Relaxed structures: Co3PdSi4

One point defect at a time was put into Co3PdSi4: Pd-on-Si antisite (next to 6 Co, 1 Pd and 6 Si); Co-on-Pd antisite. The perfect cell has 32 atoms. Its lattice was held, and the atoms relaxed.

A neutral Pd-on-Si antisite (next to 6 Co, 1 Pd and 6 Si) in Co3PdSi4 (R3), 32-atom cell, relaxed in PBEsol (VASP):
{"group": "R3", "cell": {"a": 12.648, "c": 7.874}, "sites": [["Co", "9b", 0.0466, 0.7015, 0.9475], ["Co", "9b", 0.0487, 0.2101, 0.96], ["Co", "9b", 0.1453, 0.0185, 0.5965], ["Co", "9b", 0.1528, 0.4528, 0.9476], ["Pd", "3a", 0, 0, 0.1596], ["Pd", "3a", 0, 0, 0.8293], ["Pd", "9b", 0.1662, 0.8305, 0.477], ["Si", "9b", 0.0162, 0.8812, 0.3926], ["Si", "9b", 0.0177, 0.3847, 0.3952], ["Si", "9b", 0.0356, 0.8303, 0.7315], ["Si", "9b", 0.164, 0.8301, 0.1651], ["Si", "9b", 0.1852, 0.7162, 0.724]]}

A neutral Co-on-Pd antisite in Co3PdSi4 (R3), 32-atom cell, relaxed in PBEsol (VASP):
{"group": "R3", "cell": {"a": 12.648, "c": 7.874}, "sites": [["Co", "3a", 0, 0, 0.1452], ["Co", "9b", 0.0473, 0.1997, 0.9519], ["Co", "9b", 0.0484, 0.7016, 0.9491], ["Co", "9b", 0.1311, 0.0142, 0.6158], ["Co", "9b", 0.1516, 0.4519, 0.9472], ["Pd", "9b", 0.0007, 0.5012, 0.1444], ["Si", "3a", 0, 0, 0.8419], ["Si", "9b", 0.016, 0.8881, 0.3827], ["Si", "9b", 0.0161, 0.3841, 0.3929], ["Si", "9b", 0.0356, 0.8182, 0.726], ["Si", "9b", 0.1675, 0.8314, 0.165], ["Si", "9b", 0.1864, 0.7122, 0.7292]]}
